Relaxed structures: NbO

In NbO, a fraction x of the O atoms was replaced by N. Every composition used one cell of 12 atoms with 6 of these sites, and the atoms and the lattice relaxed.

NbO (Pm-3m), relaxed in SOGGA (VASP):
{"group": "Pm-3m", "cell": {"a": 4.18}, "sites": [["Nb", "3c", 0, 0.5, 0.5], ["O", "3d", 0, 0, 0.5]]}

Nb3O2N (P4/mmm), relaxed in r2SCAN (our DFT code):
{"group": "P4/mmm", "cell": {"a": 4.202, "c": 4.26}, "sites": [["N", "1b", 0, 0, 0.5], ["Nb", "1c", 0.5, 0.5, 0], ["Nb", "2e", 0, 0.5, 0.5], ["O", "2f", 0, 0.5, 0]]}

Nb3O2N (P4/mmm), relaxed in PBEsol (our DFT code):
{"group": "P4/mmm", "cell": {"a": 4.18, "c": 4.229}, "sites": [["N", "1b", 0, 0, 0.5], ["Nb", "1c", 0.5, 0.5, 0], ["Nb", "2e", 0, 0.5, 0.5], ["O", "2f", 0, 0.5, 0]]}

Nb3O2N (P4/mmm), relaxed in SOGGA (VASP):
{"group": "P4/mmm", "cell": {"a": 4.17, "c": 4.216}, "sites": [["N", "1b", 0, 0, 0.5], ["Nb", "1c", 0.5, 0.5, 0], ["Nb", "2e", 0, 0.5, 0.5], ["O", "2f", 0, 0.5, 0]]}

Nb3ON2 (P4/mmm), relaxed in r2SCAN (our DFT code):
{"group": "P4/mmm", "cell": {"a": 4.29, "c": 4.124}, "sites": [["N", "2f", 0, 0.5, 0], ["Nb", "1c", 0.5, 0.5, 0], ["Nb", "2e", 0, 0.5, 0.5], ["O", "1b", 0, 0, 0.5]]}

Nb3ON2 (P4/mmm), relaxed in PBEsol (our DFT code):
{"group": "P4/mmm", "cell": {"a": 4.25, "c": 4.126}, "sites": [["N", "2f", 0, 0.5, 0], ["Nb", "1c", 0.5, 0.5, 0], ["Nb", "2e", 0, 0.5, 0.5], ["O", "1b", 0, 0, 0.5]]}

Nb3ON2 (P4/mmm), relaxed in SOGGA (VASP):
{"group": "P4/mmm", "cell": {"a": 4.238, "c": 4.116}, "sites": [["N", "2f", 0, 0.5, 0], ["Nb", "1c", 0.5, 0.5, 0], ["Nb", "2e", 0, 0.5, 0.5], ["O", "1b", 0, 0, 0.5]]}

Nb6ON5 (I4/mmm), relaxed in PBEsol (our DFT code):
{"group": "I4/mmm", "cell": {"a": 5.998, "c": 8.315}, "sites": [["N", "2b", 0, 0, 0.5], ["N", "8f", 0.25, 0.25, 0.25], ["Nb", "4d", 0, 0.5, 0.25], ["Nb", "8h", 0.2454, 0.2454, 0.5], ["O", "2a", 0, 0, 0]]}

Nb6ON5 (I4/mmm), relaxed in SOGGA (VASP):
{"group": "I4/mmm", "cell": {"a": 5.982, "c": 8.296}, "sites": [["N", "2b", 0, 0, 0.5], ["N", "8f", 0.25, 0.25, 0.25], ["Nb", "4d", 0, 0.5, 0.25], ["Nb", "8h", 0.2455, 0.2455, 0.5], ["O", "2a", 0, 0, 0]]}

NbN (Pm-3m), relaxed in r2SCAN (our DFT code):
{"group": "Pm-3m", "cell": {"a": 4.243}, "sites": [["N", "3d", 0, 0, 0.5], ["Nb", "3c", 0, 0.5, 0.5]]}

NbN (Pm-3m), relaxed in PBEsol (our DFT code):
{"group": "Pm-3m", "cell": {"a": 4.219}, "sites": [["N", "3d", 0, 0, 0.5], ["Nb", "3c", 0, 0.5, 0.5]]}

NbN (Pm-3m), relaxed in SOGGA (VASP):
{"group": "Pm-3m", "cell": {"a": 4.208}, "sites": [["N", "3d", 0, 0, 0.5], ["Nb", "3c", 0, 0.5, 0.5]]}
